Relaxed structures: AuInTe2

Films of AuInTe2 with (001) faces were cut to different thicknesses. Each has the bulk's composition, and bare surfaces. Indices refer to the conventional cell of the ordered crystal (I-42m). The in-plane lattice was held at the bulk's, and all atoms relaxed.

AuInTe2 (I-42m), relaxed in r2SCAN+SOC:
{"group": "I-42m", "cell": {"a": 6.296, "c": 14.062}, "sites": [["Au", "4e", 0, 0, 0.1016], ["In", "4d", 0, 0.5, 0.25], ["Te", "8i", 0.2125, 0.2125, 0.3753]]}

The (001) surface of AuInTe2 (I-42m), 6.9 Å film, relaxed in HSE06:
8
Lattice="6.306 0 0 0 6.306 0 0 0 17.0721" pbc="T T F"
Au 0 0 6.552
Te 4.497 1.809 6.785
Te 1.809 4.497 6.785
In 3.153 0 8.536
In 0 3.153 8.536
Te 1.344 1.344 10.287
Te 4.962 4.962 10.287
Au 3.153 3.153 10.521

The (001) surface of AuInTe2 (I-42m), 6.9 Å film, relaxed in PBEsol:
8
Lattice="6.1928 0 0 0 6.1928 0 0 0 17.0721" pbc="T T F"
Au 0 0 6.609
Te 4.387 1.806 6.762
Te 1.806 4.387 6.762
In 3.096 0 8.536
In 0 3.096 8.536
Te 1.291 1.291 10.31
Te 4.902 4.902 10.31
Au 3.096 3.096 10.463

The (001) surface of AuInTe2 (I-42m), 6.9 Å film, relaxed in r2SCAN:
8
Lattice="6.2989 0 0 0 6.2989 0 0 0 17.0721" pbc="T T F"
Au 0 0 6.582
Te 4.488 1.811 6.77
Te 1.811 4.488 6.77
In 3.149 0 8.536
In 0 3.149 8.536
Te 1.339 1.339 10.302
Te 4.96 4.96 10.302
Au 3.149 3.149 10.49

The (001) surface of AuInTe2 (I-42m), 6.9 Å film, relaxed in r2SCAN+SOC:
8
Lattice="6.2958 0 0 0 6.2958 0 0 0 17.0721" pbc="T T F"
Au 0 0 6.583
Te 4.49 1.806 6.766
Te 1.806 4.49 6.766
In 3.148 0 8.536
In 0 3.148 8.536
Te 1.342 1.342 10.306
Te 4.954 4.954 10.306
Au 3.148 3.148 10.489

The (001) surface of AuInTe2 (I-42m), 13.8 Å film, relaxed in HSE06:
16
Lattice="6.306 0 0 0 6.306 0 0 0 23.9592" pbc="T T F"
Au 0 0 6.419
Te 4.496 1.81 6.645
Te 1.81 4.496 6.645
In 3.153 0 8.393
In 0 3.153 8.393
Te 1.345 1.345 10.14
Te 4.961 4.961 10.14
Au 3.153 3.153 10.5
Au 3.153 3.153 13.459
Te 4.961 1.345 13.819
Te 1.345 4.961 13.819
In 3.153 0 15.567
In 0 3.153 15.567
Te 1.81 1.81 17.315
Te 4.496 4.496 17.315
Au 0 0 17.541

The (001) surface of AuInTe2 (I-42m), 13.8 Å film, relaxed in PBEsol:
16
Lattice="6.1928 0 0 0 6.1928 0 0 0 23.9592" pbc="T T F"
Au 0 0 6.612
Te 4.385 1.808 6.753
Te 1.808 4.385 6.753
In 3.096 0 8.525
In 0 3.096 8.525
Te 1.285 1.285 10.298
Te 4.907 4.907 10.298
Au 3.096 3.096 10.573
Au 3.096 3.096 13.386
Te 4.907 1.285 13.661
Te 1.285 4.907 13.661
In 3.096 0 15.434
In 0 3.096 15.434
Te 1.808 1.808 17.206
Te 4.385 4.385 17.206
Au 0 0 17.348

The (001) surface of AuInTe2 (I-42m), 13.8 Å film, relaxed in r2SCAN:
16
Lattice="6.2989 0 0 0 6.2989 0 0 0 23.9592" pbc="T T F"
Au 0 0 6.51
Te 4.487 1.812 6.69
Te 1.812 4.487 6.69
In 3.149 0 8.452
In 0 3.149 8.452
Te 1.337 1.337 10.215
Te 4.962 4.962 10.215
Au 3.149 3.149 10.538
Au 3.149 3.149 13.421
Te 4.962 1.337 13.744
Te 1.337 4.962 13.744
In 3.149 0 15.507
In 0 3.149 15.507
Te 1.812 1.812 17.269
Te 4.487 4.487 17.269
Au 0 0 17.449

The (001) surface of AuInTe2 (I-42m), 13.8 Å film, relaxed in r2SCAN+SOC:
16
Lattice="6.2958 0 0 0 6.2958 0 0 0 23.9592" pbc="T T F"
Au 0 0 6.513
Te 4.488 1.808 6.687
Te 1.808 4.488 6.687
In 3.148 0 8.453
In 0 3.148 8.453
Te 1.34 1.34 10.218
Te 4.956 4.956 10.218
Au 3.148 3.148 10.553
Au 3.148 3.148 13.407
Te 4.956 1.34 13.741
Te 1.34 4.956 13.741
In 3.148 0 15.507
In 0 3.148 15.507
Te 1.808 1.808 17.273
Te 4.488 4.488 17.273
Au 0 0 17.446

The (001) surface of AuInTe2 (I-42m), 20.7 Å film, relaxed in PBEsol:
24
Lattice="6.1928 0 0 0 6.1928 0 0 0 30.8464" pbc="T T F"
Au 0 0 6.611
Te 4.385 1.808 6.752
Te 1.808 4.385 6.752
In 3.096 0 8.524
In 0 3.096 8.524
Te 1.286 1.286 10.297
Te 4.907 4.907 10.297
Au 3.096 3.096 10.573
Au 3.096 3.096 13.39
Te 4.91 1.283 13.652
Te 1.283 4.91 13.652
In 3.096 0 15.423
In 0 3.096 15.423
Te 1.813 1.813 17.194
Te 4.379 4.379 17.194
Au 0 0 17.456
Au 0 0 20.273
Te 4.382 1.811 20.55
Te 1.811 4.382 20.55
In 3.096 0 22.323
In 0 3.096 22.323
Te 1.289 1.289 24.094
Te 4.904 4.904 24.094
Au 3.096 3.096 24.236

The (001) surface of AuInTe2 (I-42m), 20.7 Å film, relaxed in r2SCAN:
24
Lattice="6.2989 0 0 0 6.2989 0 0 0 30.8464" pbc="T T F"
Au 0 0 6.439
Te 4.487 1.812 6.619
Te 1.812 4.487 6.619
In 3.149 0 8.381
In 0 3.149 8.381
Te 1.337 1.337 10.144
Te 4.962 4.962 10.144
Au 3.149 3.149 10.467
Au 3.149 3.149 13.35
Te 4.964 1.335 13.664
Te 1.335 4.964 13.664
In 3.149 0 15.423
In 0 3.149 15.423
Te 1.814 1.814 17.182
Te 4.485 4.485 17.182
Au 0 0 17.496
Au 0 0 20.38
Te 4.487 1.812 20.703
Te 1.812 4.487 20.703
In 3.149 0 22.465
In 0 3.149 22.465
Te 1.337 1.337 24.227
Te 4.961 4.961 24.227
Au 3.149 3.149 24.407

The (001) surface of AuInTe2 (I-42m), 20.7 Å film, relaxed in r2SCAN+SOC:
24
Lattice="6.2958 0 0 0 6.2958 0 0 0 30.8464" pbc="T T F"
Au 0 0 6.435
Te 4.488 1.808 6.608
Te 1.808 4.488 6.608
In 3.148 0 8.374
In 0 3.148 8.374
Te 1.34 1.34 10.141
Te 4.956 4.956 10.141
Au 3.148 3.148 10.48
Au 3.148 3.148 13.333
Te 4.958 1.338 13.66
Te 1.338 4.958 13.66
In 3.148 0 15.423
In 0 3.148 15.423
Te 1.81 1.81 17.186
Te 4.486 4.486 17.186
Au 0 0 17.514
Au 0 0 20.367
Te 4.488 1.808 20.705
Te 1.808 4.488 20.705
In 3.148 0 22.472
In 0 3.148 22.472
Te 1.34 1.34 24.239
Te 4.956 4.956 24.239
Au 3.148 3.148 24.412
